Ag2CuSbSe4 (I-42m)

The starting structure is a calculated one from the Alexandria database (agm004777465).

r2SCAN: meta-GGA DFT (our DFT code), gave the structure
PBEsol: plane-wave DFT (our DFT code), relaxed for itself
MACE-MPA-0: machine-learned potential, relaxed for itself
BEEF-vdW: plane-wave DFT (VASP), at the r2SCAN geometry

Computing times, on virtual CPUs of a shared AMD EPYC server
Method | k-points | One run
r2SCAN (our DFT code) | 10×10×10 | 3 min on 2 CPUs
r2SCAN (VASP) | 10×10×10 | not given
PBEsol (our DFT code) | 10×10×10 | 3.1 min on 1 CPU
BEEF-vdW (VASP) | 10×10×10 | not given
r2SCAN+SOC (our DFT code) | 10×10×10 | 3.8 min on 4 CPUs
HSE06 (our DFT code) | 10×10×10 | 2.5 min on 16 CPUs
HISS (our DFT code) | 10×10×10 | 2.4 min on 16 CPUs
MACE-MPA-0 | n/a | under 1 s on 1 CPU
One run is the wall time to compute the 8-atom cell from scratch, at fixed geometry with those k-points, plus any analysis of its bands, orbitals and charges, which differs between methods.

BEEF-vdW is a GGA with nonlocal correlation for dispersion forces, fitted with surface chemistry in mind. The density of states is a broadened average over interpolated bands, and can be 20% or more from the value at the Fermi level itself.

The crystal is tetragonal (I-42m). Its primitive cell in fractional coordinates:
a, b, c = 7.445, 7.445, 7.445 Å; α, β, γ = 134.56°, 134.56°, 66.21°
Cu 0 0 0
Se 0.8775 0.3546 0
Se 0.6454 0.6454 0.5229
Se 0.3546 0.8775 0
Se 0.1225 0.1225 0.4771
Ag 0.25 0.75 0.5
Ag 0.75 0.25 0.5
Sb 0.5 0.5 0

Property | r2SCAN | PBEsol | MACE-MPA-0 | BEEF-vdW
Formation energy (eV/atom) | −0.163 | −0.076 | −0.143 | n/a
Volume per atom (Å³) | 25.77 | 25.00 | 26.79 | n/a
Bulk modulus (GPa) | n/a | 60 | 46 | n/a
Density of states at E_F (states/eV per atom) | 0.17 | 0.36 | n/a | 0.24
Shear modulus (GPa) | n/a | 14 | 11 | n/a
Debye temperature from elasticity (K) | n/a | 176 | 156 | n/a
Highest phonon at Γ (cm⁻¹) | n/a | 203 | 189 | n/a

It has no band gap in r2SCAN.

At 0 K, PBEsol finds no imaginary vibration at the zone centre.